Na3AlSiSe (Ima2)

Na3AlSiSe was built from Na3AlCSe (Ima2; itself made from Na3AlP2 by substitution) by replacing C by Si.

How was it computed?
We optimised the atoms and lattice with plane-wave PBEsol in GPAW, keeping the symmetry. We then ran the hybrid HSE06@PBE (GPAW) on the result. For comparison we relaxed it with the machine-learned potential SevenNet-0+D3(BJ).

Computing times, on virtual CPUs of a shared server
Method | k-points | One run
PBEsol (GPAW) | 6×6×6 | 2.9 min on 4 CPUs
HSE06@PBE (GPAW) | 3×3×3 | 2.5 min on 4 CPUs
SevenNet-0+D3(BJ) | n/a | under 1 s on 1 CPU
One run is the wall time to compute the 12-atom cell from scratch, at fixed geometry with those k-points, plus any analysis of its bands, orbitals and charges, which differs between methods.

The HSE06@PBE k-mesh misses a band edge, which was reached by a step of 0.13 eV along the PBEsol bands. In PBEsol, the valence edge lies off the points of symmetry and was only roughly located, which at times puts the hole mass 10% or more off.

Where are the atoms?
{"space_group": "Ima2 (No. 46)", "abc_angstrom": [6.113, 13.674, 7.039], "angles": [90, 90, 90], "sites": [["Si", "4b", 0.25, 0.6102, 0.0481], ["Na", "4a", 0, 0, 0.2598], ["Na", "4b", 0.25, 0.6844, 0.4406], ["Na", "4b", 0.25, 0.3067, 0.0759], ["Al", "4a", 0, 0, 0.7172], ["Se", "4b", 0.25, 0.4027, 0.4583]]}

What does the calculation predict?
Property | Method and value
Band gap (eV) | PBEsol gives 0.70, HSE06@PBE gives 1.26
Formation energy (eV/atom) | PBEsol gives −0.388, SevenNet-0+D3(BJ) gives −0.427
Volume per atom (Å³) | PBEsol gives 24.52, SevenNet-0+D3(BJ) gives 23.99
Bulk modulus (GPa) | SevenNet-0+D3(BJ) gives 28
Harmonic-mean hole mass (m_e) | PBEsol gives 0.88

In PBEsol the gap is indirect; the conduction edge is mainly Si s and Na s.

What is known of its stability?
At 0 K, SevenNet-0+D3(BJ) finds no imaginary vibration at the zone centre.